Relaxed structures: AgCu2O4

In AgCu2O4, one O atom in 16 was replaced by N, F or P. All runs used one cell of 28 atoms, in which the atoms and the lattice relaxed.

AgCu2O4 (C2/c), relaxed in r2SCAN+D4:
{"group": "C2/c", "cell": {"a": 7.697, "b": 10.048, "c": 5.443, "beta": 134.99}, "sites": [["Ag", "4e", 0, 0.375, 0.75], ["Cu", "4a", 0, 0, 0], ["Cu", "4d", 0.25, 0.25, 0.5], ["O", "8f", 0.1892, 0.1502, 0.7174], ["O", "8f", 0.2219, 0.4001, 0.6611]]}

AgCu2O4 (C2/c), relaxed in HISS:
{"group": "C2/c", "cell": {"a": 7.711, "b": 10.202, "c": 5.453, "beta": 134.98}, "sites": [["Ag", "4e", 0, 0.375, 0.75], ["Cu", "4a", 0, 0, 0], ["Cu", "4d", 0.25, 0.25, 0.5], ["O", "8f", 0.2216, 0.134, 0.2166], ["O", "8f", 0.2449, 0.384, 0.2733]]}

N substituting for O in AgCu2O4 (C2/c), 1 in 16, relaxed in r2SCAN:
28
Lattice="-2.7147 2.7453 -5.0108 2.7624 -2.7324 -5.0296 -5.4328 -5.4333 0.0326" pbc="T T T"
O -4.172 -4.417 -7.761
O -1.161 -1.017 -7.785
Ag -5.396 -2.71 -7.441
O -1.633 -3.918 -7.265
O -3.702 -1.481 -7.249
Cu -1.334 -0.004 -6.265
Cu -4.028 -5.42 -6.226
O 1.047 -3.934 -5.278
N -4.43 -3.847 -5.308
O -6.461 -1.488 -5.254
O -0.997 -1.522 -5.275
Ag -2.73 -2.744 -5.039
O -1.502 1.028 -4.759
O -3.882 -6.421 -4.698
O -1.511 -4.446 -4.742
O -3.914 -1 -4.739
Cu 0.023 -4.083 -3.763
Cu 0.018 -1.351 -3.757
Cu -5.401 -4.061 -3.748
Cu -5.429 -1.34 -3.742
O -3.869 -3.732 -2.767
O -1.499 -1.686 -2.756
Ag -2.698 0.022 -2.495
O -6.426 -4.228 -2.197
O 1.046 -1.225 -2.242
Cu -4.079 -2.713 -1.245
Cu -1.351 -2.717 -1.242
Ag -0.013 0.008 -0.018

N substituting for O in AgCu2O4 (C2/c), 1 in 16, relaxed in PBEsol:
28
Lattice="-2.6947 2.725 -5.014 2.7442 -2.7156 -5.0358 -5.4007 -5.4024 0.0319" pbc="T T T"
O -4.167 -4.394 -7.772
O -1.133 -1.011 -7.797
Ag -5.361 -2.698 -7.435
O -1.623 -3.876 -7.267
O -3.68 -1.497 -7.249
Cu -1.324 -0.004 -6.269
Cu -4.004 -5.394 -6.233
O 1.039 -3.889 -5.29
N -4.401 -3.819 -5.319
O -6.419 -1.507 -5.266
O -0.99 -1.533 -5.285
Ag 2.731 -2.708 -5.052
Ag -2.71 -2.728 -5.043
O -1.516 1.022 -4.755
O -3.836 -6.388 -4.7
O -1.52 -4.425 -4.742
O -3.871 -0.998 -4.738
Cu 0.021 -4.06 -3.768
Cu -5.369 -4.039 -3.757
Cu 0.02 -1.342 -3.762
Cu -5.395 -1.336 -3.744
O -3.827 -3.713 -2.781
O -1.507 -1.675 -2.765
Ag -2.682 0.02 -2.498
O -6.386 -4.224 -2.198
O 1.042 -1.193 -2.239
Cu -4.054 -2.701 -1.248
Cu -1.344 -2.7 -1.244

N substituting for O in AgCu2O4 (C2/c), 1 in 16, relaxed in r2SCAN+D4:
28
Lattice="-2.7043 2.7357 -4.9919 2.7526 -2.7216 -5.0103 -5.4099 -5.4102 0.0335" pbc="T T T"
O -1.148 -1.003 -7.764
O -4.161 -4.408 -7.741
Ag -5.374 -2.697 -7.407
O -1.634 -3.892 -7.228
O -3.678 -1.481 -7.211
Cu -4.01 -5.397 -6.202
Cu -1.328 -0.003 -6.241
O 1.034 -3.91 -5.267
N -4.417 -3.824 -5.294
O -0.984 -1.523 -5.264
O -6.426 -1.487 -5.243
Ag -2.717 -2.731 -5.023
Ag 2.74 -2.714 -5.028
O -3.858 -6.386 -4.671
O -1.512 -4.436 -4.714
O -3.89 -0.984 -4.712
O -1.504 1.016 -4.732
Cu 0.023 -4.067 -3.748
Cu -5.377 -4.042 -3.733
Cu -5.407 -1.332 -3.727
Cu 0.018 -1.346 -3.743
O -3.845 -3.706 -2.765
O -1.501 -1.688 -2.754
Ag -2.687 0.023 -2.485
O -6.39 -4.218 -2.179
O 1.033 -1.212 -2.225
Cu -4.062 -2.701 -1.24
Cu -1.345 -2.705 -1.237

N substituting for O in AgCu2O4 (C2/c), 1 in 16, relaxed in HSE06:
28
Lattice="-2.7088 2.7519 -5.0543 2.7769 -2.7275 -5.0781 -5.4461 -5.4399 0.0501" pbc="T T T"
O -1.192 -1.093 -7.775
O -4.108 -4.328 -7.738
Ag -5.386 -2.707 -7.529
O -1.533 -3.966 -7.405
O -3.769 -1.426 -7.384
Cu -4.026 -5.416 -6.262
Cu -1.321 0.001 -6.315
N -4.402 -3.861 -5.299
O 1.136 -3.98 -5.247
O -1.063 -1.467 -5.245
O -6.55 -1.437 -5.212
Ag -2.736 -2.746 -5.055
Ag 2.763 -2.718 -5.094
O -1.468 -4.366 -4.855
O -1.459 1.106 -4.869
O -3.931 -6.492 -4.79
O -3.964 -1.079 -4.848
Cu -5.408 -4.068 -3.762
Cu 0.028 -4.078 -3.794
Cu -5.429 -1.345 -3.766
Cu 0.026 -1.344 -3.786
O -3.913 -3.819 -2.715
O -1.444 -1.605 -2.699
Ag -2.691 0.024 -2.511
O -6.5 -4.196 -2.254
O 1.135 -1.275 -2.336
Cu -4.087 -2.719 -1.25
Cu -1.35 -2.72 -1.249

N substituting for O in AgCu2O4 (C2/c), 1 in 16, relaxed in HISS:
28
Lattice="-2.6797 2.7422 -5.056 2.7685 -2.699 -5.0808 -5.4106 -5.4037 0.0717" pbc="T T T"
O -4.027 -4.238 -7.681
O -1.197 -1.127 -7.723
O -1.444 -3.965 -7.451
Ag -5.325 -2.68 -7.517
O -3.777 -1.377 -7.424
Cu -1.295 0.014 -6.309
Cu -3.987 -5.364 -6.245
N -4.346 -3.841 -5.262
O 1.178 -3.972 -5.2
O -6.552 -1.382 -5.152
O -1.1 -1.408 -5.188
Ag 2.748 -2.687 -5.087
Ag -2.715 -2.716 -5.037
O -1.421 -4.275 -4.897
O -3.967 -1.111 -4.889
O -1.426 1.155 -4.902
O -3.927 -6.481 -4.817
Cu 0.033 -4.048 -3.788
Cu -5.383 -1.331 -3.756
Cu 0.039 -1.323 -3.783
Cu -5.364 -4.038 -3.749
O -3.906 -3.849 -2.667
O -1.384 -1.537 -2.643
Ag -2.66 0.027 -2.507
O 1.202 -1.296 -2.383
O -6.488 -4.137 -2.271
Cu -4.056 -2.703 -1.243
Cu -1.34 -2.7 -1.242

F substituting for O in AgCu2O4 (C2/c), 1 in 16, relaxed in r2SCAN:
28
Lattice="-2.7555 2.6925 -5.0043 2.7061 -2.7734 -5.0212 -5.5556 -5.5597 -0.0702" pbc="T T T"
Ag -0.036 -0.096 -9.996
Cu -2.844 -4.228 -8.822
Cu -2.794 -1.484 -8.785
O -4.37 -4.589 -7.864
O -1.292 -1.076 -7.805
Ag -0.11 -2.845 -7.472
O -1.843 -4.045 -7.276
O -3.855 -1.62 -7.284
Cu -4.213 -5.67 -6.388
Cu -4.145 -0.086 -6.28
Cu -1.407 -0.034 -6.298
F -4.578 -4.111 -5.371
O 0.998 -4.02 -5.3
O -6.553 -1.647 -5.336
O -0.967 -1.523 -5.334
O -4.012 -6.625 -4.831
O -1.54 -4.557 -4.778
Ag -2.72 -2.772 -4.804
O -4.018 -1.093 -4.75
O -1.554 0.992 -4.786
Cu -5.624 -4.227 -3.796
Cu 0.006 -1.384 -3.792
O -4.073 -3.812 -2.85
O -1.528 -1.76 -2.813
Ag -2.819 -5.541 -2.614
O -6.691 -4.411 -2.344
O 1 -1.205 -2.266
Cu -4.159 -2.802 -1.295

F substituting for O in AgCu2O4 (C2/c), 1 in 16, relaxed in PBEsol:
28
Lattice="-2.7271 2.6713 -5.0252 2.6877 -2.75 -5.0464 -5.5066 -5.5129 -0.0643" pbc="T T T"
Cu -2.814 -4.19 -8.86
Cu -2.759 -1.472 -8.82
O -4.348 -4.537 -7.895
O -1.245 -1.08 -7.837
Ag -0.098 -2.821 -7.519
O -1.813 -3.986 -7.312
O -3.817 -1.631 -7.311
Cu -4.176 -5.622 -6.414
Cu -1.436 -5.523 -6.346
Cu -4.105 -0.089 -6.301
Cu -1.386 -0.036 -6.327
F -4.523 -4.045 -5.393
O -6.504 -1.646 -5.353
O -0.978 -1.536 -5.351
O 1.001 -3.97 -5.321
Ag -2.716 2.657 -5.007
O -3.963 -6.573 -4.851
O -1.543 -4.5 -4.798
Ag -2.694 -2.747 -4.812
O -3.955 -1.089 -4.761
O -1.552 0.982 -4.806
Cu -5.566 -4.191 -3.808
Cu 0.004 -1.372 -3.808
O -3.997 -3.782 -2.865
O -1.537 -1.742 -2.817
Ag -2.79 -5.493 -2.625
O -6.625 -4.397 -2.344
O 1.005 -1.174 -2.28

F substituting for O in AgCu2O4 (C2/c), 1 in 16, relaxed in r2SCAN+D4:
28
Lattice="-2.7458 2.6809 -4.9825 2.6927 -2.762 -4.9974 -5.5326 -5.5368 -0.0723" pbc="T T T"
Ag -0.039 -0.096 -9.948
Cu -2.836 -4.21 -8.783
Cu -2.786 -1.478 -8.746
O -4.365 -4.583 -7.843
O -1.282 -1.059 -7.784
Ag -0.114 -2.834 -7.428
O -1.854 -4.02 -7.231
O -3.827 -1.626 -7.237
Cu -4.196 -5.645 -6.36
Cu -4.129 -0.088 -6.253
Cu -1.405 -0.034 -6.271
F -4.577 -4.078 -5.366
O 0.979 -3.996 -5.288
O -6.513 -1.649 -5.328
O -0.951 -1.527 -5.325
O -3.986 -6.581 -4.798
Ag -2.712 -2.763 -4.778
O -1.56 0.973 -4.753
O -1.545 -4.551 -4.746
O -3.991 -1.076 -4.717
Cu -5.602 -4.21 -3.782
Cu 0.005 -1.378 -3.776
O -4.048 -3.785 -2.853
O -1.529 -1.767 -2.812
Ag -2.809 -5.519 -2.607
O -6.654 -4.403 -2.324
O 0.982 -1.191 -2.244
Cu -4.143 -2.791 -1.292

F substituting for O in AgCu2O4 (C2/c), 1 in 16, relaxed in HSE06:
28
Lattice="-2.8144 2.7123 -5.0084 2.7248 -2.8177 -5.0165 -5.5999 -5.5899 -0.1055" pbc="T T T"
Cu -2.915 -4.286 -8.832
Cu -2.849 -1.492 -8.801
O -4.402 -4.603 -7.823
O -1.402 -1.128 -7.749
Ag -0.155 -2.884 -7.477
O -4.006 -1.548 -7.376
O -1.835 -4.18 -7.341
Cu -4.263 -5.741 -6.409
Cu -1.448 -0.018 -6.304
F -4.602 -4.255 -5.328
O 1.086 -4.072 -5.251
O -6.711 -1.66 -5.299
O -0.941 -1.453 -5.33
Ag -2.79 2.688 -4.993
O -4.031 -6.77 -4.915
O -1.471 -4.609 -4.843
Ag -2.731 -2.779 -4.827
O -4.172 -1.121 -4.836
O -1.571 1.072 -4.841
Cu -5.714 -4.248 -3.82
Cu 0.03 -1.398 -3.807
O -4.217 -3.929 -2.794
O -1.486 -1.69 -2.8
Ag -2.847 -5.581 -2.621
O -6.845 -4.376 -2.436
O 1.046 -1.261 -2.314
Cu -4.205 -2.856 -1.307
Cu -1.407 -2.763 -1.301

F substituting for O in AgCu2O4 (C2/c), 1 in 16, relaxed in HISS:
28
Lattice="-2.8445 2.7117 -4.9751 2.7132 -2.8263 -4.9654 -5.572 -5.5511 -0.1336" pbc="T T T"
Cu -2.944 -4.275 -8.77
Cu -2.875 -1.473 -8.745
O -4.401 -4.577 -7.744
O -1.465 -1.135 -7.666
Ag -0.195 -2.883 -7.416
O -4.057 -1.483 -7.359
O -1.834 -4.221 -7.315
Cu -4.255 -5.727 -6.367
Cu -1.476 -0.009 -6.258
F -4.591 -4.278 -5.273
O -6.749 -1.641 -5.258
O -0.888 -1.401 -5.306
O 1.12 -4.061 -5.19
Ag -8.38 -2.868 -5.097
O -3.99 -6.779 -4.91
O -1.427 -4.625 -4.825
Ag -2.723 -2.746 -4.812
O -4.232 -1.075 -4.833
O -1.587 1.103 -4.826
Cu -5.727 -4.215 -3.814
Cu 0.043 -1.397 -3.781
O -4.271 -3.958 -2.755
O -1.465 -1.64 -2.782
Ag -2.836 -5.55 -2.611
O -6.863 -4.314 -2.464
O 1.043 -1.284 -2.304
Cu -4.202 -2.859 -1.312
Cu -1.406 -2.722 -1.31
